Relaxed structures: Ag2NiSn

In Ag2NiSn, every Ni atom was replaced by Co or Pd. Each began in the structure of Ag2NiSn, and the atoms and the lattice relaxed within its symmetry.

Ag2PdSn (P4/nmm), held on the lattice of Ag2NiSn, relaxed in PBEsol (VASP):
{"group": "P4/nmm", "origin": 2, "cell": {"a": 4.218, "c": 7.251}, "sites": [["Ag", "2b", 0.25, 0.75, 0.5], ["Ag", "2c", 0.25, 0.25, 0.7513], ["Pd", "2a", 0.25, 0.75, 0], ["Sn", "2c", 0.25, 0.25, 0.2309]]}
